Relaxed structures: Al3P2As

Biaxial strain was applied to Al3P2As in the (0001) plane. Positive strain is tensile. Indices refer to the conventional cell of the ordered crystal (P3m1). On the cubic axes of the simpler crystal in which P and As aren't told apart, (0001) is of the type {111}. The atoms and the rest of the lattice relaxed, so that the only stress is the imposed one.

Al3P2As (P3m1), +0.8% biaxial strain in the (0001) plane, relaxed in PBE (VASP):
{"group": "P3m1", "cell": {"a": 3.977, "c": 9.627}, "sites": [["Al", "1a", 0, 0, 0.9936], ["Al", "1b", "1/3", "2/3", 0.3408], ["Al", "1c", "2/3", "1/3", 0.6672], ["As", "1b", "1/3", "2/3", 0.0835], ["P", "1a", 0, 0, 0.7458], ["P", "1c", "2/3", "1/3", 0.4192]]}

Al3P2As (P3m1), +1.6% biaxial strain in the (0001) plane, relaxed in PBE (VASP):
{"group": "P3m1", "cell": {"a": 4.008, "c": 9.59}, "sites": [["Al", "1a", 0, 0, 0.9941], ["Al", "1b", "1/3", "2/3", 0.3413], ["Al", "1c", "2/3", "1/3", 0.6677], ["As", "1b", "1/3", "2/3", 0.0829], ["P", "1a", 0, 0, 0.7453], ["P", "1c", "2/3", "1/3", 0.4187]]}

Al3P2As (P3m1), +2.4% biaxial strain in the (0001) plane, relaxed in PBE (VASP):
{"group": "P3m1", "cell": {"a": 4.04, "c": 9.554}, "sites": [["Al", "1a", 0, 0, 0.9947], ["Al", "1b", "1/3", "2/3", 0.3418], ["Al", "1c", "2/3", "1/3", 0.6682], ["As", "1b", "1/3", "2/3", 0.0823], ["P", "1a", 0, 0, 0.7449], ["P", "1c", "2/3", "1/3", 0.4182]]}

Al3P2As (P3m1), +2.4% biaxial strain in the (0001) plane, other dimensions held, relaxed in PBE (VASP):
{"group": "P3m1", "cell": {"a": 4.04, "c": 9.665}, "sites": [["Al", "1a", 0, 0, 0.9941], ["Al", "1b", "1/3", "2/3", 0.3412], ["Al", "1c", "2/3", "1/3", 0.6676], ["As", "1b", "1/3", "2/3", 0.0828], ["P", "1a", 0, 0, 0.7455], ["P", "1c", "2/3", "1/3", 0.4188]]}
